Trigonal Rb3TaSeTe3 from first principles

Rb3TaSeTe3 was built from K3TaSeTe3 (R3m) by replacing K by Rb.

We optimised the atoms and lattice with plane-wave PBEsol in GPAW, keeping the symmetry. We then ran the hybrid HSE06 (VASP) and MVS (VASP) on the result. For comparison we relaxed it with the machine-learned potential PET-OMat-S.

Computing times, on virtual CPUs of a shared Intel Xeon server
Method | k-points | One run
PBEsol (GPAW) | 5×5×5 | 3.6 min on 4 CPUs
MVS (VASP) | 5×5×5 | not given
revM11 (VASP) | 3×3×3 | not given
HSE06 (VASP) | 3×3×3 | not given
PET-OMat-S | n/a | under 1 s on 1 CPU
One run is the wall time to compute the 8-atom cell from scratch, at fixed geometry with those k-points, plus any analysis of its bands, orbitals and charges, which differs between methods.

Spin-orbit coupling is left out of the properties listed below, though the crystal holds Te. MVS is the meta-GGA “made very simple”, a forerunner of SCAN.

The crystal is trigonal (R3m). Its primitive cell in fractional coordinates:
a, b, c = 7.548, 7.548, 7.548 Å; α, β, γ = 110.34°, 110.34°, 110.34°
Rb 0.8494 0.3108 0.8494
Rb 0.3108 0.8494 0.8494
Rb 0.8494 0.8494 0.3108
Se 0.0518 0.0518 0.0518
Te 0.3758 0.7249 0.3758
Te 0.7249 0.3758 0.3758
Te 0.3758 0.3758 0.7249
Ta 0.3794 0.3794 0.3794

Rb has 1 Se at 3.32 and 4 Te at 3.62 to 3.78 Å; Ta has 1 Se at 2.37 and 3 Te at 2.63 Å.

Property | Method and value
Band gap (eV) | PBEsol gives 1.42, HSE06 gives 2.15, MVS gives 2.10
Formation energy (eV/atom) | PBEsol gives −0.810, PET-OMat-S gives −0.883
Volume per atom (Å³) | PBEsol gives 40.00, PET-OMat-S gives 43.85
Bulk modulus (GPa) | PET-OMat-S gives 11
Harmonic-mean electron mass (m_e) | MVS gives 1.025
Harmonic-mean hole mass (m_e) | MVS gives 0.87

In PBEsol the gap is direct; the valence edge is mainly Te p; the conduction edge is mainly Ta d. revM11 typically makes a semiconductor's gap 4.3 eV too wide. The hybrid revM11 in the program VASP disagrees on the band gap, giving 6.38 eV.

At 0 K, PBEsol finds almost no stiffness against one strain.